Relaxed structures: CdO

In a sheet of CdO, every Cd atom was replaced by Ca, Ge or Sn. Each began in the structure of CdO, and the atoms and the in-plane lattice relaxed within its symmetry.

A sheet of CdO, relaxed in PBE (GPAW):
4
Lattice="-2.2857 2.2857 0 -2.2857 -2.2857 0 0 0 15.7251" pbc="T T F"
O -3.429 0 6.625
Cd -1.143 0 6.633
Cd -3.429 0 9.092
O -1.143 0 9.1

A sheet of CdO, relaxed in RPBE (VASP):
4
Lattice="-2.3226 2.3226 0 -2.3226 -2.3226 0 0 0 15.7251" pbc="T T F"
O -3.484 0 6.603
Cd -1.161 0 6.616
Cd -3.484 0 9.11
O -1.161 0 9.122

A sheet of CdO, relaxed in SCAN (VASP):
4
Lattice="-2.2676 2.2676 0 -2.2676 -2.2676 0 0 0 15.7251" pbc="T T F"
O -3.401 0 6.646
Cd -1.134 0 6.661
Cd -3.401 0 9.064
O -1.134 0 9.079

A sheet of CdO, relaxed in PW91 (SIESTA):
4
Lattice="-2.2985 2.2985 0 -2.2985 -2.2985 0 0 0 15.7251" pbc="T T F"
O -3.448 0 6.636
Cd -1.149 0 6.647
Cd -3.448 0 9.078
O -1.149 0 9.089

A sheet of CaO, relaxed in PBE (GPAW) (doubtful):
4
Lattice="-2.3546 2.3546 0 -2.3546 -2.3546 0 0 0 15.5276" pbc="T T F"
O -3.532 0 6.597
Ca -1.177 0 6.564
O -1.177 0 8.93
Ca -3.532 0 8.964

A sheet of CaO, relaxed in SCAN (VASP):
4
Lattice="-2.3377 2.3377 0 -2.3377 -2.3377 0 0 0 15.5276" pbc="T T F"
O -3.507 0 6.612
Ca -1.169 0 6.568
O -1.169 0 8.916
Ca -3.507 0 8.96

A sheet of CaO, relaxed in PW91 (SIESTA):
4
Lattice="-2.351 2.351 0 -2.351 -2.351 0 0 0 15.5276" pbc="T T F"
O -3.527 0 6.599
Ca -1.176 0 6.571
O -1.176 0 8.929
Ca -3.527 0 8.957

A sheet of GeO, unstable to distortion according to a learned potential, relaxed in PBE (GPAW):
4
Lattice="-2.2869 2.2869 0 -2.2869 -2.2869 0 0 0 15.2399" pbc="T T F"
Ge -1.143 0 6.414
O -3.43 0 6.898
O -1.143 0 8.341
Ge -3.43 0 8.826

A sheet of GeO, unstable to distortion according to a learned potential, relaxed in SCAN (VASP):
4
Lattice="-2.2481 2.2481 0 -2.2481 -2.2481 0 0 0 15.2399" pbc="T T F"
Ge -1.124 0 6.408
O -3.372 0 6.924
O -1.124 0 8.316
Ge -3.372 0 8.832

A sheet of GeO, unstable to distortion according to a learned potential, relaxed in PW91 (SIESTA):
4
Lattice="-2.3063 2.3063 0 -2.3063 -2.3063 0 0 0 15.2399" pbc="T T F"
Ge -1.153 0 6.404
O -3.459 0 6.88
O -1.153 0 8.36
Ge -3.459 0 8.836

A sheet of SnO, unstable to distortion according to a learned potential, relaxed in PBE (GPAW):
4
Lattice="-2.41 2.41 0 -2.41 -2.41 0 0 0 15.4237" pbc="T T F"
Sn -1.205 0 6.347
O -3.615 0 6.948
O -1.205 0 8.476
Sn -3.615 0 9.076

A sheet of SnO, unstable to distortion according to a learned potential, relaxed in RPBE (VASP):
4
Lattice="-2.4398 2.4398 0 -2.4398 -2.4398 0 0 0 15.4237" pbc="T T F"
Sn -1.22 0 6.348
O -3.66 0 6.93
O -1.22 0 8.493
Sn -3.66 0 9.076

A sheet of SnO, unstable to distortion according to a learned potential, relaxed in SCAN (VASP):
4
Lattice="-2.3547 2.3547 0 -2.3547 -2.3547 0 0 0 15.4237" pbc="T T F"
Sn -1.177 0 6.34
O -3.532 0 6.971
O -1.177 0 8.453
Sn -3.532 0 9.084

A sheet of SnO, unstable to distortion according to a learned potential, relaxed in PW91 (SIESTA):
4
Lattice="-2.4278 2.4278 0 -2.4278 -2.4278 0 0 0 15.4237" pbc="T T F"
Sn -1.214 0 6.33
O -3.642 0 6.918
O -1.214 0 8.506
Sn -3.642 0 9.094

A sheet of SnO, held on the lattice of CdO, relaxed in PBE (GPAW):
4
Lattice="-2.2856 2.2856 0 -2.2856 -2.2856 0 0 0 15.7251" pbc="T T F"
Sn -1.143 0 6.425
O -3.428 0 7.122
O -1.143 0 8.603
Sn -3.428 0 9.3

A sheet of SnO, held on the lattice of CdO, relaxed in SCAN (VASP):
4
Lattice="-2.2676 2.2676 0 -2.2676 -2.2676 0 0 0 15.7251" pbc="T T F"
Sn -1.134 0 6.442
O -3.401 0 7.136
O -1.134 0 8.589
Sn -3.401 0 9.283

A sheet of SnO, held on the lattice of CdO, relaxed in PW91 (SIESTA):
4
Lattice="-2.2982 2.2982 0 -2.2982 -2.2982 0 0 0 15.7251" pbc="T T F"
Sn -1.149 0 6.402
O -3.447 0 7.101
O -1.149 0 8.624
Sn -3.447 0 9.323
